Monoclinic Rb2NaPO4 from first principles

This crystal was modelled from Rb2AgAsO4 (P21/m; itself made from Cs2NaAsO4 by substitution) by replacing As by P, then replacing Ag by Na.

How was it computed?
Structure relaxed by PBEsol in the program VASP. Also run on that structure: the hybrid HSE06@PBE (GPAW). Relaxed separately: the machine-learned potential MACE-MPA-0.

Computing times, on virtual CPUs of a shared server
Method | k-points | One run
PBEsol (VASP) | 5×4×3 | not given
r2SCAN (VASP) | 5×4×3 | not given
HSE06@PBE (GPAW) | 3×3×2 | 3.8 min on 6 CPUs
MACE-MPA-0 | n/a | under 1 s on 1 CPU
One run is the wall time to compute the 16-atom cell from scratch, at fixed geometry with those k-points, plus any analysis of its bands, orbitals and charges, which differs between methods.

The formation energy's elemental references include orthorhombic P.

Where are the atoms?
The crystal is monoclinic (P21/m). Its primitive cell in POSCAR format:
Rb2NaPO4
1.0
5.8049 0 0.0337
0 5.8493 0
-0.2987 0 7.6539
O P Rb Na
8 2 4 2
Direct
0.3332 0.9659 0.8227
0.6668 0.4659 0.1773
0.6668 0.0341 0.1773
0.3332 0.5341 0.8227
0.9522 0.75 0.8143
0.2034 0.75 0.5468
0.0478 0.25 0.1857
0.7966 0.25 0.4532
0.7961 0.25 0.2505
0.2039 0.75 0.7495
0.8678 0.25 0.817
0.1322 0.75 0.183
0.3023 0.25 0.5079
0.6977 0.75 0.4921
0.6298 0.75 0.9729
0.3702 0.25 0.0271

What does the calculation predict?
Property | Method and value
Band gap (eV) | PBEsol gives 4.32, HSE06@PBE gives 6.15
Formation energy (eV/atom) | PBEsol gives −2.270, MACE-MPA-0 gives −2.324
Volume per atom (Å³) | PBEsol gives 16.25, MACE-MPA-0 gives 17.17
Bulk modulus (GPa) | MACE-MPA-0 gives 33
Harmonic-mean electron mass (m_e) | PBEsol gives 0.439

In PBEsol the gap is direct; the valence edge is mainly O p; the conduction edge is mainly O s and Rb s.

What is known of its stability?
At 0 K, MACE-MPA-0 finds no imaginary vibration in a supercell of 64 atoms.